Relaxed structures: Ag3MnF7

Films of Ag3MnF7 with (010) faces were cut to different thicknesses. Each has the bulk's composition, and bare surfaces. Indices refer to the conventional cell of the ordered crystal (Cm). The in-plane lattice was held at the bulk's, and all atoms relaxed.

The (010) surface of Ag3MnF7 (Cm), 3.5 Å film, spin-polarized, relaxed in PBEsol:
11
Lattice="7.3228 -0.0009 0 -1.0367 5.8309 0 0 0 16.1808" pbc="T T F"
Ag 2.589 5.714 6.737
F 0.324 5.605 6.805
F 4.919 5.608 6.829
F 0.046 1.568 8.09
F 3.25 1.724 8.09
Ag 4.018 3.656 8.09
F 6.273 3.87 8.09
Mn -0.976 5.669 8.09
F 0.324 5.605 9.376
F 4.919 5.608 9.352
Ag 2.589 5.714 9.444

The (010) surface of Ag3MnF7 (Cm), 7.1 Å film, spin-polarized, relaxed in PBEsol:
22
Lattice="7.3228 -0.0009 0 -1.0367 5.8309 0 0 0 19.7295" pbc="T T F"
F 0.06 5.53 6.372
F 5.801 0.13 6.787
Ag 2.356 5.46 7.142
F 5.832 3.942 7.797
Mn 6.257 5.722 7.754
F 0.331 1.659 7.893
F 3.643 1.395 8.429
Ag 3.764 3.581 8.748
F 0.399 5.335 8.819
F 6.321 0.085 9.322
Ag -0.237 2.923 9.641
Ag 3.943 0.007 10.088
F 2.141 3.001 10.407
F 4.579 2.419 10.91
Ag 0.621 0.666 10.982
F -0.537 4.311 11.3
F 3.474 4.574 11.836
F 2.689 1.027 11.933
Mn 3.114 2.807 11.976
Ag 6.536 2.544 12.587
F 1.621 3.046 12.943
F 4.24 2.614 13.357

The (010) surface of Ag3MnF7 (Cm), 10.6 Å film, spin-polarized, relaxed in PBEsol:
33
Lattice="7.3228 -0.0009 0 -1.0367 5.8309 0 0 0 23.2782" pbc="T T F"
F 0.149 5.405 6.699
Ag 2.414 5.542 6.838
F 4.804 5.612 6.953
F 0.17 1.576 8.006
F 3.327 1.588 7.969
Mn 6.29 5.626 8.055
F 6.065 3.837 8.193
Ag 3.717 3.68 8.344
F 0.32 5.544 9.269
F 6.173 0.027 9.485
Ag 3.72 0.097 9.687
Ag -0.254 2.55 9.988
F 2.089 3.419 10.31
F 4.471 2.528 10.38
Ag 0.269 0.319 11.639
F 2.637 1.256 11.639
Mn 3.257 2.995 11.639
F -0.545 3.907 11.639
F 3.732 4.749 11.639
F 4.471 2.528 12.898
F 2.089 3.419 12.968
Ag -0.254 2.55 13.291
Ag 3.72 0.097 13.592
F 6.173 0.027 13.794
F 0.32 5.544 14.009
Ag 3.717 3.68 14.935
F 6.065 3.837 15.085
Mn 6.29 5.626 15.223
F 0.17 1.576 15.273
F 3.327 1.588 15.309
F 4.804 5.612 16.326
Ag 2.414 5.542 16.44
F 0.149 5.405 16.579
